Relaxed structures: CuAsO2

Sheets with different numbers of layers were taken from layered CuAsO2, stacked as in the bulk. Each sheet stands free in vacuum, and its atoms and in-plane lattice relaxed.

CuAsO2 (P-1), relaxed in r2SCAN+D3(BJ):
{"group": "P-1", "cell": {"a": 4.647, "b": 5.132, "c": 5.491, "alpha": 117.48, "beta": 95.36, "gamma": 103.9}, "sites": [["As", "2i", 0.3765, 0.2651, 0.584], ["Cu", "2i", 0.0595, 0.7404, 0.9584], ["O", "2i", 0.264, 0.4555, 0.3507], ["O", "2i", 0.3926, 0.9419, 0.2611]]}

A sheet of CuAsO2 (P-1), 1 layer, relaxed in rVV10:
8
Lattice="5.3057 -0.0175 0 -1.5657 5.878 0 0 0 14.5417" pbc="T T F"
As 0.544 2.935 6.493
O 4.075 1.83 6.85
Cu 3.979 -0.013 6.94
O 2.317 4.022 6.85
Cu 1.326 -0.004 7.601
O 1.423 1.839 7.691
O -0.335 4.03 7.692
As 3.196 2.926 8.049

A sheet of CuAsO2 (P-1), 1 layer, relaxed in r2SCAN+D3(BJ):
8
Lattice="5.1469 -0.0203 0 -1.5222 5.7926 0 0 0 14.5417" pbc="T T F"
As 0.526 2.891 6.493
O 3.956 1.806 6.88
O 2.242 3.956 6.88
Cu 3.86 -0.015 6.958
Cu 1.287 -0.005 7.584
O 1.382 1.816 7.662
O -0.331 3.967 7.662
As 3.099 2.881 8.049

A sheet of CuAsO2 (P-1), 2 layers, relaxed in rVV10:
16
Lattice="5.3032 -0.0117 0 -1.5585 5.88 0 0 0 18.3222" pbc="T T F"
As 0.477 2.865 6.454
O 3.96 1.773 6.825
O 2.201 3.966 6.782
Cu 2.28 5.814 6.912
O -0.458 3.994 7.591
Cu -0.357 5.846 7.619
O 1.299 1.813 7.721
As 3.131 2.908 8.003
As 1.648 5.256 10.319
O 5.038 0.472 10.601
Cu -0.168 2.33 10.703
O -0.067 4.182 10.731
Cu 2.498 2.35 11.411
O 2.377 0.511 11.497
O 2.578 4.199 11.541
As -1.002 5.311 11.868

A sheet of CuAsO2 (P-1), 2 layers, relaxed in r2SCAN+D3(BJ):
16
Lattice="5.1399 -0.0187 0 -1.5185 5.8068 0 0 0 18.3222" pbc="T T F"
As 0.468 2.541 6.501
O 3.898 1.465 6.88
O 2.181 3.622 6.889
Cu 2.281 5.447 6.995
O 1.324 1.477 7.677
O -0.39 3.62 7.67
Cu -0.296 5.454 7.654
As 3.046 2.548 8.042
As 1.574 5.506 10.28
O 4.814 0.769 10.646
Cu -0.223 2.618 10.668
O -0.13 4.452 10.652
Cu 2.339 2.607 11.327
O 2.241 0.782 11.443
O 2.439 4.431 11.434
As -0.988 5.531 11.822

A sheet of CuAsO2 (P-1), 3 layers, relaxed in rVV10:
24
Lattice="5.3037 -0.0085 0 -1.5551 5.8783 0 0 0 22.1027" pbc="T T F"
As 0.407 2.86 6.443
O 3.886 1.768 6.817
O 2.127 3.96 6.765
Cu 2.205 5.808 6.902
O -0.533 3.991 7.573
Cu -0.43 5.842 7.612
O 1.225 1.811 7.716
As 3.059 2.905 7.992
As 1.581 5.185 10.281
O 4.916 0.411 10.53
Cu -0.305 2.271 10.669
O -0.176 4.118 10.712
O 2.246 0.475 11.391
Cu 2.376 2.322 11.433
O 2.459 4.174 11.572
As -1.066 5.286 11.822
As 4.316 1.68 14.111
O 0.845 2.782 14.386
O 2.603 0.602 14.53
Cu 0.946 4.629 14.49
Cu 3.614 4.655 15.201
O -0.057 0.634 15.337
O 3.488 2.816 15.286
As 1.663 1.733 15.66

A sheet of CuAsO2 (P-1), 3 layers, relaxed in r2SCAN+D3(BJ):
24
Lattice="5.1394 -0.0051 0 -1.5033 5.7986 0 0 0 22.1027" pbc="T T F"
As 0.428 2.568 6.551
O 2.11 3.653 6.905
O 3.829 1.503 6.956
Cu 2.204 5.481 7.037
O -0.466 3.672 7.672
Cu -0.356 5.505 7.714
O 1.253 1.536 7.776
As 2.999 2.614 8.093
As 1.534 5.122 10.288
O 4.756 0.409 10.58
Cu -0.286 2.248 10.684
O -0.163 4.078 10.716
O 2.172 0.454 11.386
Cu 2.296 2.285 11.419
O 2.393 4.119 11.523
As -1.029 5.21 11.815
As 4.15 1.914 14.01
O 0.756 2.997 14.327
O 2.475 0.861 14.431
Cu 0.862 4.827 14.389
O 3.319 3.025 15.147
Cu 3.441 4.846 15.065
O -0.101 0.88 15.197
As 1.581 1.964 15.551
